Relaxed structures: HfN

Films of HfN with (001) faces were cut to different thicknesses. Each has the bulk's composition, and bare surfaces. The in-plane lattice was held at the bulk's, and all atoms relaxed.

The (001) surface of HfN (Fm-3m), 18.2 Å film, relaxed in PBE:
16
Lattice="3.2159 0 0 0 3.2159 0 0 0 28.9177" pbc="T T F"
N 1.608 1.608 6.419
Hf 0 0 6.616
N 0 0 8.765
Hf 1.608 1.608 8.783
Hf 0 0 11.032
N 1.608 1.608 11.069
N 0 0 13.287
Hf 1.608 1.608 13.345
Hf 0 0 15.572
N 1.608 1.608 15.631
N 0 0 17.848
Hf 1.608 1.608 17.886
Hf 0 0 20.135
N 1.608 1.608 20.153
Hf 1.608 1.608 22.302
N 0 0 22.499
